Crystal record: Na2YAgBr6 (R3)

This crystal was derived from Na2YAgI6 (R3) by replacing I by Br.

How was it computed?
Our DFT code relaxed the cell in PBEsol, with our DFT code's soft PAW datasets, plane waves to 420 eV, Gaussian smearing of 0.02 eV. A copy was also relaxed with the hybrid HSE06 (our DFT code) and the machine-learned potential MACE-MPA-0.

Computing times, on virtual CPUs of a shared AMD EPYC server
Method | k-points | One run
PBEsol (our DFT code) | 4×4×4 | 26 s on 1 CPU
r2SCAN (our DFT code) | 4×4×4 | 25 s on 1 CPU
r2SCANh (VASP) | 2×2×2 | not given
HSE06 (our DFT code) | 2×2×2 | 38 s on 1 CPU
MACE-MPA-0 | n/a | under 1 s on 1 CPU
One run is the wall time to compute the 10-atom cell from scratch, at fixed geometry with those k-points, plus any analysis of its bands, orbitals and charges, which differs between methods. Semilocal runs correct the energies, forces and stresses of HSE06 (our DFT code) for a coarse k-mesh, and a single run's time leaves them out.

An atom moved by 1.2 Å as the cell relaxed, so its bonds may not be those that it was built with. The formation energy's elemental references include the Br2 molecule. The HSE06 k-mesh is coarse, which can put its gap about 0.05 eV off.

Where are the atoms?
data_Na2YAgBr6
_symmetry_space_group_name_H-M 'R3'
_symmetry_Int_Tables_number 146
_cell_length_a 7.082
_cell_length_b 7.082
_cell_length_c 21.262
_cell_angle_alpha 90
_cell_angle_beta 90
_cell_angle_gamma 120
loop_
_atom_site_label
_atom_site_fract_x
_atom_site_fract_y
_atom_site_fract_z
Na1 0 0 0.9943
Na2 0 0 0.4917
Y1 0 0 0.8159
Ag1 0 0 0.1638
Br1 0.3331 0.0076 0.0792
Br2 0.3529 0.3268 0.2308

What does the calculation predict?
Band gap (eV): PBEsol gives 3.08, HSE06 gives 4.57
Formation energy (eV/atom): PBEsol gives −1.562, HSE06 gives −1.684, MACE-MPA-0 gives −1.610
Volume per atom (Å³): PBEsol gives 30.79, HSE06 gives 32.51, MACE-MPA-0 gives 33.69
Mean static permittivity: PBEsol gives 7.0
Bulk modulus (GPa): PBEsol gives 12, HSE06 gives 12, MACE-MPA-0 gives 11

In PBEsol the gap is nearly direct; the valence edge is mainly Br p and Ag d. Local-orbital LDA in the program CP2K disagrees on the volume per atom, giving 28.30 Å³.

What is known of its stability?
At 0 K, PBEsol finds no imaginary vibration at the zone centre.